Relaxed structures: CuZn

Biaxial strain was applied to CuZn in the (111) plane. Positive strain is tensile. The atoms and the rest of the lattice relaxed, so that the only stress is the imposed one.

CuZn (Pm-3m), -2% biaxial strain in the (111) plane, relaxed in PBEsol:
{"group": "R-3m", "cell": {"a": 4.031, "c": 5.099}, "sites": [["Cu", "3a", 0, 0, 0], ["Zn", "3b", 0, 0, 0.5]]}

CuZn (Pm-3m), -1% biaxial strain in the (111) plane, relaxed in PBEsol:
{"group": "R-3m", "cell": {"a": 4.072, "c": 5.07}, "sites": [["Cu", "3a", 0, 0, 0], ["Zn", "3b", 0, 0, 0.5]]}

CuZn (Pm-3m), +1% biaxial strain in the (111) plane, relaxed in PBEsol:
{"group": "R-3m", "cell": {"a": 4.154, "c": 5.007}, "sites": [["Cu", "3a", 0, 0, 0], ["Zn", "3b", 0, 0, 0.5]]}

CuZn (Pm-3m), +2% biaxial strain in the (111) plane, relaxed in PBEsol:
{"group": "R-3m", "cell": {"a": 4.195, "c": 4.985}, "sites": [["Cu", "3a", 0, 0, 0], ["Zn", "3b", 0, 0, 0.5]]}

CuZn (Pm-3m), +2% biaxial strain in the (111) plane, other dimensions held, relaxed in PBEsol:
{"group": "R-3m", "cell": {"a": 4.195, "c": 5.038}, "sites": [["Cu", "3a", 0, 0, 0], ["Zn", "3b", 0, 0, 0.5]]}
